Relaxed structures: SnF2

The crystal structure of SnF2 was changed from P41212 to rutile, P212121 or fluorite. The composition was held, and the atoms and the lattice relaxed within each structure's symmetry.

SnF2 (P42/mnm), unstable to distortion according to a learned potential, relaxed in PBE (VASP):
{"group": "P4_2/mnm", "cell": {"a": 5.552, "c": 3.855}, "sites": [["F", "4f", 0.1938, 0.8062, 0.5], ["Sn", "2a", 0, 0, 0]]}
